Relaxed structures: Mn2CuAuIn8

In Mn2CuAuIn8, every Au atom was replaced by Ni, Zn or Ag. Each began in the structure of Mn2CuAuIn8, and the atoms and the lattice relaxed within its symmetry.

Mn2CuAuIn8 (P422), spin-polarized, relaxed in PBE (GPAW):
{"group": "P422", "cell": {"a": 6.748, "c": 5.595}, "sites": [["Au", "1a", 0, 0, 0], ["Cu", "1d", 0.5, 0.5, 0.5], ["In", "8p", 0.1711, 0.3398, 0.2539], ["Mn", "1b", 0, 0, 0.5], ["Mn", "1c", 0.5, 0.5, 0]]}
